SrYSb (I4/mmm)

The starting structure is a calculated one from the Alexandria database (agm001021693).

Method
Structure relaxed by r2SCAN in the program VASP. Also run on that structure: revTPSS (VASP). Relaxed separately: PBEsol (VASP) and the machine-learned potential PET-MAD-S 1.6.

Computing times, on virtual CPUs of a shared Intel Xeon server
Method | k-points | One run
r2SCAN (VASP) | 8×8×8 | 5 min on 2 CPUs
PBEsol (VASP) | 8×8×8 | 86 s on 2 CPUs
revTPSS (VASP) | 8×8×8 | 37 min on 2 CPUs
HSEsol (VASP) | 8×8×8 | 36 min on 16 CPUs
HSE06 (VASP) | 8×8×8 | 32 min on 16 CPUs
PET-MAD-S 1.6 | n/a | under 1 s on 1 CPU
One run is the wall time to compute the 6-atom cell from scratch, at fixed geometry with those k-points, plus any analysis of its bands, orbitals and charges, which differs between methods. HSEsol (VASP) takes its exact exchange from every second k-point along each axis. HSE06 (VASP) takes its exact exchange from every second k-point along each axis.

The density of states is a broadened average over interpolated bands, and can be 20% or more from the value at the Fermi level itself.

Properties
Property | Method and value
Formation energy (eV/atom) | r2SCAN gives −0.999, PBEsol gives −0.864, PET-MAD-S 1.6 gives −1.028
Bulk modulus (GPa) | PBEsol gives 39, PET-MAD-S 1.6 gives 40
Density of states within 0.4 eV of E_F (states/eV per atom) | r2SCAN gives 0.92, PBEsol gives 1.04, revTPSS gives 1.03
Shear modulus (GPa) | PBEsol gives 23, PET-MAD-S 1.6 gives 26

GAM in the program VASP disagrees on the formation energy, giving −0.487 eV/atom.

Stability
At 0 K, PBEsol finds no imaginary vibration at the zone centre.

Structure
data_SrYSb
_symmetry_space_group_name_H-M 'I4/mmm'
_symmetry_Int_Tables_number 139
_cell_length_a 4.834
_cell_length_b 4.834
_cell_length_c 17.249
_cell_angle_alpha 90
_cell_angle_beta 90
_cell_angle_gamma 90
loop_
_atom_site_label
_atom_site_fract_x
_atom_site_fract_y
_atom_site_fract_z
Sr1 0 0 0.1743
Y1 0 0.5 0
Sb1 0 0 0.3733